Relaxed structures: Ti6InPb

Biaxial strain was applied to Ti6InPb in the (11-20) plane. Positive strain is tensile. The atoms and the rest of the lattice relaxed, so that the only stress is the imposed one.

Ti6InPb (P-6m2), -1% biaxial strain in the (11-20) plane, relaxed in LDA (GPAW):
{"group": "Amm2", "cell": {"a": 4.646, "b": 5.862, "c": 9.929}, "sites": [["In", "2b", 0.5, 0, 0.9999], ["Pb", "2a", 0, 0, 0.3335], ["Ti", "2a", 0, 0, 0.8249], ["Ti", "2b", 0.5, 0, 0.5092], ["Ti", "4d", 0, 0.2477, 0.5829], ["Ti", "4e", 0.5, 0.2461, 0.75]]}

Ti6InPb (P-6m2), -2% biaxial strain in the (11-20) plane, relaxed in LDA (GPAW):
{"group": "Amm2", "cell": {"a": 4.599, "b": 5.933, "c": 9.829}, "sites": [["In", "2b", 0.5, 0, 0.9998], ["Pb", "2a", 0, 0, 0.3336], ["Ti", "2a", 0, 0, 0.8206], ["Ti", "2b", 0.5, 0, 0.5133], ["Ti", "4d", 0, 0.2496, 0.5813], ["Ti", "4e", 0.5, 0.2478, 0.7517]]}

Ti6InPb (P-6m2), -3% biaxial strain in the (11-20) plane, relaxed in LDA (GPAW):
{"group": "Amm2", "cell": {"a": 4.552, "b": 6.131, "c": 9.729}, "sites": [["In", "2b", 0.5, 0, 0.989], ["Pb", "2a", 0, 0, 0.3451], ["Ti", "2a", 0, 0, 0.795], ["Ti", "2b", 0.5, 0, 0.5382], ["Ti", "4d", 0, 0.2295, 0.0817], ["Ti", "4e", 0.5, 0.2324, 0.2513]]}

Ti6InPb (P-6m2), -3% biaxial strain in the (11-20) plane, other dimensions held, relaxed in LDA (GPAW):
{"group": "Amm2", "cell": {"a": 4.552, "b": 5.791, "c": 9.729}, "sites": [["In", "2b", 0.5, 0, 0.0002], ["Pb", "2a", 0, 0, 0.3332], ["Ti", "2a", 0, 0, 0.8236], ["Ti", "2b", 0.5, 0, 0.5104], ["Ti", "4d", 0, 0.2484, 0.582], ["Ti", "4e", 0.5, 0.2468, 0.751]]}
